Bi3SbSe8 (P1)

This crystal was built from SbSe2 (C2/m) by replacing 75% of the Sb by Bi in an ordered pattern.

r2SCAN+D3(BJ): meta-GGA DFT (VASP), gave the structure
HSE06+D3: hybrid DFT (VASP), relaxed for itself
rev-vdW-DF2: plane-wave DFT (Quantum ESPRESSO), relaxed for itself

Computing times, on virtual CPUs of a shared Intel Xeon server
Method | k-points | One run
r2SCAN+D3(BJ) (VASP) | 5×4×3 | not given
r2SCAN+D3(BJ) (GPAW) | 5×4×3 | 9.4 min on 8 CPUs
rev-vdW-DF2 (Quantum ESPRESSO) | 5×4×3 | not given
MS-PBEl (VASP) | 5×4×3 | not given
HSE06+D3 (VASP) | 3×2×2 | not given
r2SCANh (VASP) | 3×2×2 | not given
One run is the wall time to compute the 12-atom cell from scratch, at fixed geometry with those k-points, plus any analysis of its bands, orbitals and charges, which differs between methods. Semilocal runs correct the energies, forces and stresses of HSE06+D3 (VASP) for a coarse k-mesh, and a single run's time leaves them out.

Spin-orbit coupling is left out of the properties listed below, though the crystal holds Bi and Sb. HSE06+D3 (VASP): In tests on layered crystals, this functional mostly had a layer's own lattice within 1%, but put the layers 2 to 3% too far apart. The HSE06+D3 k-mesh is coarse, which can put its gap about 0.05 eV off.

The crystal is triclinic (P1). Its primitive cell in POSCAR format:
Bi3SbSe8
1.0
2.053 5.6153 -0.0041
8.1776 0.0134 0.0198
-2.0577 3.1317 -7.6208
Se Bi Sb
8 3 1
Direct
0.6945 0.975 0.6058
0.6886 0.4823 0.6047
0.3094 0.0211 0.3923
0.3034 0.5199 0.3872
0.1482 0.7224 0.0732
0.1476 0.236 0.0735
0.8507 0.2714 0.9308
0.8486 0.7739 0.933
0.129 0.8862 0.6716
0.1199 0.3889 0.6739
0.876 0.112 0.3274
0.884 0.611 0.3269

Property | Method and value
Band gap (eV) | r2SCAN+D3(BJ) gives 0.82, HSE06+D3 gives 1.17, rev-vdW-DF2 gives 0.42
Formation energy (eV/atom) | r2SCAN+D3(BJ) gives −0.301, rev-vdW-DF2 gives −0.248
Volume per atom (Å³) | r2SCAN+D3(BJ) gives 29.11, HSE06+D3 gives 29.31, rev-vdW-DF2 gives 29.17
Harmonic-mean electron mass (m_e) | r2SCAN+D3(BJ) gives 0.192

In r2SCAN+D3(BJ) the gap is indirect; the valence edge is mainly Se p.

At 0 K, the machine-learned potential PET-MAD-S 1.6+D3(BJ) finds no imaginary vibration in a supercell of 24 atoms.